Relaxed structures: WMoSe4

The amount of Bi in WMoSe4 was varied, by putting it in place of one Se atom (site 2 of 4) in cells of 36 and 12 atoms. In each cell the atoms and the lattice relaxed.

Bi substituting for Se (site 2 of 4) in WMoSe4 (P-3m1), 12.5% Bi, spin-polarized, relaxed in PBE+D3(BJ) (VASP):
12
Lattice="3.2783 0 0 -1.6392 2.8391 0 0 0 26.3142" pbc="T T T"
Se 1.639 0.946 1.288
Mo 0 1.893 2.927
Bi 1.639 0.946 5.2
Se 0 1.893 8.417
W 1.639 0.946 10.107
Se 0 1.893 11.794
Se 1.639 0.946 14.815
W 0 1.893 16.501
Se 1.639 0.946 18.189
Se 0 1.893 21.207
Mo 1.639 0.946 22.881
Se 0 1.893 24.558
